Relaxed structures: SrCa3O4

In SrCa3O4, one Sr atom in 4 was replaced by Sc, Lu or Bi. All runs used one cell of 32 atoms, in which the atoms and the lattice relaxed.

SrCa3O4 (Pm-3m), relaxed in LDA (Quantum ESPRESSO):
{"group": "Pm-3m", "cell": {"a": 4.808}, "sites": [["Ca", "3c", 0, 0.5, 0.5], ["O", "1b", 0.5, 0.5, 0.5], ["O", "3d", 0, 0, 0.5], ["Sr", "1a", 0, 0, 0]]}

SrCa3O4 (Pm-3m), relaxed in MS-PBEl (VASP):
{"group": "Pm-3m", "cell": {"a": 4.969}, "sites": [["Ca", "3c", 0, 0.5, 0.5], ["O", "1b", 0.5, 0.5, 0.5], ["O", "3d", 0, 0, 0.5], ["Sr", "1a", 0, 0, 0]]}

Sc substituting for Sr in SrCa3O4 (Pm-3m), 1 in 4, spin-polarized, relaxed in r2SCAN (our DFT code):
{"group": "Im-3m", "cell": {"a": 9.682}, "sites": [["Ca", "24h", 0, 0.2482, 0.2482], ["O", "8c", 0.25, 0.25, 0.25], ["O", "12d", 0, 0.25, 0.5], ["O", "12e", 0, 0, 0.2289], ["Sc", "2a", 0, 0, 0], ["Sr", "6b", 0, 0, 0.5]]}

Sc substituting for Sr in SrCa3O4 (Pm-3m), 1 in 4, spin-polarized, relaxed in PBEsol (VASP):
{"group": "Im-3m", "cell": {"a": 9.641}, "sites": [["Ca", "24h", 0, 0.2483, 0.2483], ["O", "8c", 0.25, 0.25, 0.25], ["O", "12d", 0, 0.25, 0.5], ["O", "12e", 0, 0, 0.2289], ["Sc", "2a", 0, 0, 0], ["Sr", "6b", 0, 0, 0.5]]}

Sc substituting for Sr in SrCa3O4 (Pm-3m), 1 in 4, spin-polarized, relaxed in MS-PBEl (VASP):
{"group": "Im-3m", "cell": {"a": 9.814}, "sites": [["Ca", "24h", 0, 0.2481, 0.2481], ["O", "8c", 0.25, 0.25, 0.25], ["O", "12d", 0, 0.25, 0.5], ["O", "12e", 0, 0, 0.2288], ["Sc", "2a", 0, 0, 0], ["Sr", "6b", 0, 0, 0.5]]}

Lu substituting for Sr in SrCa3O4 (Pm-3m), 1 in 4, spin-polarized, relaxed in r2SCAN (our DFT code):
{"group": "Im-3m", "cell": {"a": 9.719}, "sites": [["Ca", "24h", 0, 0.2497, 0.2497], ["Lu", "2a", 0, 0, 0], ["O", "8c", 0.25, 0.25, 0.25], ["O", "12d", 0, 0.25, 0.5], ["O", "12e", 0, 0, 0.2335], ["Sr", "6b", 0, 0, 0.5]]}

Lu substituting for Sr in SrCa3O4 (Pm-3m), 1 in 4, spin-polarized, relaxed in PBEsol (VASP):
{"group": "Im-3m", "cell": {"a": 9.679}, "sites": [["Ca", "24h", 0, 0.2498, 0.2498], ["Lu", "2a", 0, 0, 0], ["O", "8c", 0.25, 0.25, 0.25], ["O", "12d", 0, 0.25, 0.5], ["O", "12e", 0, 0, 0.234], ["Sr", "6b", 0, 0, 0.5]]}

Lu substituting for Sr in SrCa3O4 (Pm-3m), 1 in 4, spin-polarized, relaxed in MS-PBEl (VASP):
{"group": "Im-3m", "cell": {"a": 9.852}, "sites": [["Ca", "24h", 0, 0.2495, 0.2495], ["Lu", "2a", 0, 0, 0], ["O", "8c", 0.25, 0.25, 0.25], ["O", "12d", 0, 0.25, 0.5], ["O", "12e", 0, 0, 0.233], ["Sr", "6b", 0, 0, 0.5]]}

Bi substituting for Sr in SrCa3O4 (Pm-3m), 1 in 4, spin-polarized, relaxed in r2SCAN (our DFT code):
{"group": "Im-3m", "cell": {"a": 9.78}, "sites": [["Bi", "2a", 0, 0, 0], ["Ca", "24h", 0, 0.2513, 0.2513], ["O", "8c", 0.25, 0.25, 0.25], ["O", "12d", 0, 0.25, 0.5], ["O", "12e", 0, 0, 0.2446], ["Sr", "6b", 0, 0, 0.5]]}

Bi substituting for Sr in SrCa3O4 (Pm-3m), 1 in 4, spin-polarized, relaxed in PBEsol (VASP):
{"group": "Im-3m", "cell": {"a": 9.739}, "sites": [["Bi", "2a", 0, 0, 0], ["Ca", "24h", 0, 0.2513, 0.2513], ["O", "8c", 0.25, 0.25, 0.25], ["O", "12d", 0, 0.25, 0.5], ["O", "12e", 0, 0, 0.245], ["Sr", "6b", 0, 0, 0.5]]}

Bi substituting for Sr in SrCa3O4 (Pm-3m), 1 in 4, spin-polarized, relaxed in LDA (Quantum ESPRESSO):
{"group": "Im-3m", "cell": {"a": 9.597}, "sites": [["Bi", "2a", 0, 0, 0], ["Ca", "24h", 0, 0.2515, 0.2515], ["O", "8c", 0.25, 0.25, 0.25], ["O", "12d", 0, 0.25, 0.5], ["O", "12e", 0, 0, 0.2461], ["Sr", "6b", 0, 0, 0.5]]}

Bi substituting for Sr in SrCa3O4 (Pm-3m), 1 in 4, spin-polarized, relaxed in MS-PBEl (VASP):
{"group": "Im-3m", "cell": {"a": 9.911}, "sites": [["Bi", "2a", 0, 0, 0], ["Ca", "24h", 0, 0.2509, 0.2509], ["O", "8c", 0.25, 0.25, 0.25], ["O", "12d", 0, 0.25, 0.5], ["O", "12e", 0, 0, 0.2443], ["Sr", "6b", 0, 0, 0.5]]}
